Relaxed structures: ZrFe4Au

In ZrFe4Au, one Fe atom in 16 was replaced by Al or Mn. All runs used one cell of 24 atoms, in which the atoms and the lattice relaxed.

ZrFe4Au (F-43m), spin-polarized, relaxed in PBEsol:
{"group": "F-43m", "cell": {"a": 6.823}, "sites": [["Au", "4c", 0.25, 0.25, 0.25], ["Fe", "16e", 0.125, 0.125, 0.625], ["Zr", "4a", 0, 0, 0]]}

ZrFe4Au (F-43m), spin-polarized, relaxed in HSE06:
{"group": "F-43m", "cell": {"a": 7.085}, "sites": [["Au", "4c", 0.25, 0.25, 0.25], ["Fe", "16e", 0.1244, 0.1244, 0.6244], ["Zr", "4a", 0, 0, 0]]}

Al substituting for Fe in ZrFe4Au (F-43m), 1 in 16, spin-polarized, relaxed in r2SCAN:
{"group": "R3m", "cell": {"a": 9.87, "c": 12.162}, "sites": [["Al", "3a", 0, 0, 0.3761], ["Au", "3a", 0, 0, 0.7513], ["Au", "9b", 0.0004, 0.5002, 0.7498], ["Fe", "9b", 0.0002, 0.5001, 0.3743], ["Fe", "9b", 0.0849, 0.1697, 0.5441], ["Fe", "9b", 0.1665, 0.0832, 0.2068], ["Fe", "18c", 0.0832, 0.4162, 0.542], ["Zr", "3a", 0, 0, 0.0003], ["Zr", "9b", 0.1687, 0.3374, 0.3318]]}

Al substituting for Fe in ZrFe4Au (F-43m), 1 in 16, spin-polarized, relaxed in PBEsol:
{"group": "R3m", "cell": {"a": 9.664, "c": 11.892}, "sites": [["Al", "3a", 0, 0, 0.3767], ["Au", "3a", 0, 0, 0.7509], ["Au", "9b", 0.1668, 0.3337, 0.0827], ["Fe", "9b", 0.0861, 0.1721, 0.5445], ["Fe", "9b", 0.1668, 0.3336, 0.7088], ["Fe", "9b", 0.167, 0.0835, 0.2055], ["Fe", "18c", 0.001, 0.2507, 0.8752], ["Zr", "3a", 0, 0, 0.0004], ["Zr", "9b", 0.1689, 0.3378, 0.3321]]}

Al substituting for Fe in ZrFe4Au (F-43m), 1 in 16, spin-polarized, relaxed in HISS (doubtful: the cells may be in different spin or electronic states, so their differences needn't come from the stated change):
{"group": "R3m", "cell": {"a": 10.145, "c": 12.394}, "sites": [["Al", "3a", 0, 0, 0.3783], ["Au", "3a", 0, 0, 0.7446], ["Au", "9b", 0.0019, 0.501, 0.7511], ["Fe", "9b", 0.0859, 0.1718, 0.5433], ["Fe", "9b", 0.1676, 0.0838, 0.212], ["Fe", "9b", 0.1692, 0.3384, 0.7065], ["Fe", "18c", 0.0862, 0.4171, 0.5404], ["Zr", "3a", 0, 0, 0.0021], ["Zr", "9b", 0.0026, 0.5013, 0.9981]]}

Al substituting for Fe in ZrFe4Au (F-43m), 1 in 16, spin-polarized, relaxed in HSE06:
{"group": "R3m", "cell": {"a": 9.985, "c": 12.431}, "sites": [["Al", "3a", 0, 0, 0.3739], ["Au", "3a", 0, 0, 0.75], ["Au", "9b", 0.1685, 0.337, 0.0834], ["Fe", "9b", 0.0001, 0.5, 0.3747], ["Fe", "9b", 0.0834, 0.1669, 0.5446], ["Fe", "9b", 0.1685, 0.0843, 0.2054], ["Fe", "18c", 0.0007, 0.2503, 0.8758], ["Zr", "3a", 0, 0, 0.0013], ["Zr", "9b", 0.1685, 0.337, 0.3319]]}

Mn substituting for Fe in ZrFe4Au (F-43m), 1 in 16, spin-polarized, relaxed in r2SCAN:
{"group": "R3m", "cell": {"a": 9.857, "c": 12.165}, "sites": [["Au", "3a", 0, 0, 0.7513], ["Au", "9b", 0.1674, 0.3348, 0.0834], ["Fe", "9b", 0.0845, 0.1691, 0.5454], ["Fe", "9b", 0.166, 0.083, 0.2057], ["Fe", "9b", 0.1668, 0.3337, 0.7074], ["Fe", "18c", 0.0839, 0.4163, 0.5415], ["Mn", "3a", 0, 0, 0.3759], ["Zr", "3a", 0, 0, 0.9996], ["Zr", "9b", 0.0008, 0.5004, 0.9994]]}

Mn substituting for Fe in ZrFe4Au (F-43m), 1 in 16, spin-polarized, relaxed in PBEsol:
{"group": "R3m", "cell": {"a": 9.65, "c": 11.837}, "sites": [["Au", "3a", 0, 0, 0.7503], ["Au", "9b", 0.1669, 0.3338, 0.083], ["Fe", "9b", 0.0836, 0.1672, 0.542], ["Fe", "9b", 0.1661, 0.083, 0.2081], ["Fe", "9b", 0.1667, 0.3335, 0.7082], ["Fe", "18c", 0.0001, 0.2504, 0.875], ["Mn", "3a", 0, 0, 0.3765], ["Zr", "3a", 0, 0, 0.9998], ["Zr", "9b", 0.1669, 0.3338, 0.3331]]}

Mn substituting for Fe in ZrFe4Au (F-43m), 1 in 16, spin-polarized, relaxed in HISS (doubtful: the cells may be in different spin or electronic states, so their differences needn't come from the stated change):
{"group": "R3m", "cell": {"a": 10.166, "c": 12.405}, "sites": [["Au", "3a", 0, 0, 0.7469], ["Au", "9b", 0.1668, 0.3335, 0.0849], ["Fe", "9b", 0.0859, 0.1718, 0.5465], ["Fe", "9b", 0.1671, 0.0835, 0.2095], ["Fe", "9b", 0.1699, 0.3398, 0.7065], ["Fe", "18c", 0.0864, 0.4172, 0.54], ["Mn", "3a", 0, 0, 0.379], ["Zr", "3a", 0, 0, 0.9995], ["Zr", "9b", 0.0054, 0.5027, 0.9975]]}

Mn substituting for Fe in ZrFe4Au (F-43m), 1 in 16, spin-polarized, relaxed in HSE06:
{"group": "R3m", "cell": {"a": 10.001, "c": 12.439}, "sites": [["Au", "3a", 0, 0, 0.7518], ["Au", "9b", 0.1684, 0.3368, 0.0826], ["Fe", "9b", 0.0018, 0.5009, 0.3747], ["Fe", "9b", 0.0835, 0.167, 0.5493], ["Fe", "9b", 0.1694, 0.0847, 0.2037], ["Fe", "18c", 0.0001, 0.2486, 0.8745], ["Mn", "3a", 0, 0, 0.3756], ["Zr", "3a", 0, 0, 0.0017], ["Zr", "9b", 0.0021, 0.501, 0.9977]]}
